Relaxed structures: DyAu2In

Films of DyAu2In with (110) faces were cut to different thicknesses. Each has the bulk's composition, and bare surfaces. The in-plane lattice was held at the bulk's, and all atoms relaxed.

DyAu2In (Fm-3m), spin-polarized, relaxed in PBEsol:
{"group": "Fm-3m", "cell": {"a": 6.897}, "sites": [["Au", "8c", 0.25, 0.25, 0.25], ["Dy", "4a", 0, 0, 0], ["In", "4b", 0, 0, 0.5]]}

The (110) surface of DyAu2In (Fm-3m), 4.9 Å film, spin-polarized, relaxed in PBEsol:
8
Lattice="4.8771 0 0 0 6.8973 0 0 0 15.4384" pbc="T T F"
Au 0 1.551 6.485
Dy 2.439 3.449 6.486
Au 0 5.346 6.485
In 2.439 0 6.682
In 0 3.449 8.756
Dy 0 0 8.952
Au 2.439 1.897 8.954
Au 2.439 5 8.954

The (110) surface of DyAu2In (Fm-3m), 9.8 Å film, spin-polarized, relaxed in PBEsol:
16
Lattice="4.8771 0 0 0 6.8973 0 0 0 20.3152" pbc="T T F"
Dy 2.439 3.449 6.44
Au 0 1.662 6.492
Au 0 5.236 6.492
In 2.439 0 6.551
Dy 0 0 8.899
Au 2.439 1.805 8.93
Au 2.439 5.093 8.93
In 0 3.449 8.966
In 2.439 0 11.349
Au 0 1.644 11.386
Dy 2.439 3.449 11.416
Au 0 5.253 11.386
Au 2.439 1.787 13.823
In 0 3.449 13.764
Au 2.439 5.11 13.823
Dy 0 0 13.875
